Relaxed structures: MgZn3O4

Biaxial strain was applied to MgZn3O4 in the (11-20) plane. Positive strain is tensile. The atoms and the rest of the lattice relaxed, so that the only stress is the imposed one.

MgZn3O4 (P3m1), relaxed in PBEsol (VASP):
{"group": "P3m1", "cell": {"a": 3.251, "c": 20.726}, "sites": [["Mg", "1b", "1/3", "2/3", 0.2481], ["Mg", "1b", "1/3", "2/3", 0.999], ["O", "1b", "1/3", "2/3", 0.0947], ["O", "1b", "1/3", "2/3", 0.3439], ["O", "1b", "1/3", "2/3", 0.5954], ["O", "1b", "1/3", "2/3", 0.8462], ["O", "1c", "2/3", "1/3", 0.2206], ["O", "1c", "2/3", "1/3", 0.47], ["O", "1c", "2/3", "1/3", 0.7208], ["O", "1c", "2/3", "1/3", 0.9714], ["Zn", "1b", "1/3", "2/3", 0.4996], ["Zn", "1b", "1/3", "2/3", 0.7504], ["Zn", "1c", "2/3", "1/3", 0.1253], ["Zn", "1c", "2/3", "1/3", 0.3743], ["Zn", "1c", "2/3", "1/3", 0.625], ["Zn", "1c", "2/3", "1/3", 0.8759]]}

MgZn3O4 (P3m1), -1.2% biaxial strain in the (11-20) plane, relaxed in PBEsol (VASP):
{"group": "Cm", "cell": {"a": 5.564, "b": 3.296, "c": 20.477, "beta": 90.0}, "sites": [["Mg", "2a", 0.3316, 0, 0.2476], ["Mg", "2a", 0.3319, 0, 0.9986], ["O", "2a", 0.169, 0.5, 0.221], ["O", "2a", 0.1693, 0.5, 0.9719], ["O", "2a", 0.1698, 0.5, 0.4704], ["O", "2a", 0.17, 0.5, 0.7213], ["O", "2a", 0.3301, 0, 0.3442], ["O", "2a", 0.3302, 0, 0.0951], ["O", "2a", 0.3305, 0, 0.5959], ["O", "2a", 0.3306, 0, 0.8468], ["Zn", "2a", 0.1678, 0.5, 0.3737], ["Zn", "2a", 0.168, 0.5, 0.1248], ["Zn", "2a", 0.1683, 0.5, 0.6246], ["Zn", "2a", 0.1684, 0.5, 0.8756], ["Zn", "2a", 0.3321, 0, 0.4991], ["Zn", "2a", 0.3322, 0, 0.75]]}

MgZn3O4 (P3m1), -2.4% biaxial strain in the (11-20) plane, relaxed in PBEsol (VASP):
{"group": "Cm", "cell": {"a": 5.496, "b": 3.343, "c": 20.228, "beta": 90.0}, "sites": [["Mg", "2a", 0.3299, 0, 0.2471], ["Mg", "2a", 0.3309, 0, 0.9982], ["O", "2a", 0.1719, 0.5, 0.2215], ["O", "2a", 0.1728, 0.5, 0.4708], ["O", "2a", 0.1729, 0.5, 0.9726], ["O", "2a", 0.1738, 0.5, 0.7219], ["O", "2a", 0.326, 0, 0.3445], ["O", "2a", 0.3268, 0, 0.5963], ["O", "2a", 0.327, 0, 0.0957], ["O", "2a", 0.328, 0, 0.8474], ["Zn", "2a", 0.1687, 0.5, 0.3731], ["Zn", "2a", 0.1696, 0.5, 0.6241], ["Zn", "2a", 0.1699, 0.5, 0.1243], ["Zn", "2a", 0.1709, 0.5, 0.8752], ["Zn", "2a", 0.33, 0, 0.4985], ["Zn", "2a", 0.3309, 0, 0.7496]]}

MgZn3O4 (P3m1), -3.6% biaxial strain in the (11-20) plane, relaxed in PBEsol (VASP):
{"group": "Cm", "cell": {"a": 5.429, "b": 3.393, "c": 19.98, "beta": 90.0}, "sites": [["Mg", "2a", 0.3282, 0, 0.2464], ["Mg", "2a", 0.3294, 0, 0.9978], ["O", "2a", 0.1753, 0.5, 0.222], ["O", "2a", 0.1762, 0.5, 0.4712], ["O", "2a", 0.1765, 0.5, 0.9733], ["O", "2a", 0.1772, 0.5, 0.7225], ["O", "2a", 0.3222, 0, 0.3449], ["O", "2a", 0.323, 0, 0.5968], ["O", "2a", 0.3237, 0, 0.0963], ["O", "2a", 0.3246, 0, 0.8482], ["Zn", "2a", 0.1705, 0.5, 0.3723], ["Zn", "2a", 0.1714, 0.5, 0.6234], ["Zn", "2a", 0.1721, 0.5, 0.1236], ["Zn", "2a", 0.1731, 0.5, 0.8748], ["Zn", "2a", 0.3278, 0, 0.4978], ["Zn", "2a", 0.3288, 0, 0.7491]]}

MgZn3O4 (P3m1), -3.6% biaxial strain in the (11-20) plane, other dimensions held, relaxed in PBEsol (VASP):
{"group": "Cm", "cell": {"a": 5.429, "b": 3.251, "c": 19.98, "beta": 90.0}, "sites": [["Mg", "2a", 0.3309, 0, 0.2471], ["Mg", "2a", 0.3318, 0, 0.9987], ["O", "2a", 0.1705, 0.5, 0.2214], ["O", "2a", 0.1709, 0.5, 0.4702], ["O", "2a", 0.1714, 0.5, 0.9729], ["O", "2a", 0.172, 0.5, 0.7217], ["O", "2a", 0.3277, 0, 0.3439], ["O", "2a", 0.3284, 0, 0.5959], ["O", "2a", 0.3286, 0, 0.0954], ["O", "2a", 0.3296, 0, 0.8475], ["Zn", "2a", 0.1681, 0.5, 0.3728], ["Zn", "2a", 0.1688, 0.5, 0.6242], ["Zn", "2a", 0.1691, 0.5, 0.1245], ["Zn", "2a", 0.1701, 0.5, 0.8759], ["Zn", "2a", 0.3305, 0, 0.4984], ["Zn", "2a", 0.3316, 0, 0.75]]}
